Relaxed structures: MgCdTe2

Films of MgCdTe2 with (11-20) faces were cut to different thicknesses. Each has the bulk's composition, and bare surfaces. The in-plane lattice was held at the bulk's, and all atoms relaxed.

The (11-20) surface of MgCdTe2 (P3m1), 4.5 Å film, relaxed in LDA (VASP):
8
Lattice="7.3934 0 0 0 7.8434 0 0 0 15.2642" pbc="T T F"
Te 4.76 6.546 6.245
Te 1.041 3.924 6.264
Cd 3.555 4.306 7.26
Mg 7.249 6.14 7.271
Cd 3.555 0.384 8.004
Mg 7.249 2.218 7.993
Te 1.041 0.002 9
Te 4.76 2.625 9.019

The (11-20) surface of MgCdTe2 (P3m1), 6.8 Å film, relaxed in LDA (VASP):
12
Lattice="7.3934 0 0 0 7.8434 0 0 0 17.5284" pbc="T T F"
Te 0.936 3.747 6.341
Te 4.644 6.719 6.302
Mg 7.214 6.131 6.937
Cd 3.497 4.358 7.007
Te 4.757 2.613 8.764
Mg 0.195 2.66 8.764
Te 1.016 7.812 8.764
Cd 3.872 7.752 8.764
Cd 3.497 4.358 10.522
Mg 7.214 6.131 10.591
Te 0.936 3.747 11.188
Te 4.644 6.719 11.226

The (11-20) surface of MgCdTe2 (P3m1), 9.1 Å film, relaxed in LDA (VASP):
16
Lattice="7.3934 0 0 0 7.8434 0 0 0 19.7926" pbc="T T F"
Te 0.922 3.807 6.292
Te 4.637 6.673 6.27
Cd 3.449 4.375 7.108
Mg 7.143 6.095 7.12
Mg 0.14 2.627 8.62
Cd 3.805 7.806 8.64
Te 4.731 2.619 8.813
Te 0.991 7.831 8.844
Te 0.991 3.909 10.949
Te 4.731 6.54 10.98
Cd 3.805 3.884 11.153
Mg 0.14 6.548 11.173
Cd 3.449 0.453 12.685
Mg 7.143 2.173 12.673
Te 4.637 2.751 13.523
Te 0.922 7.729 13.501
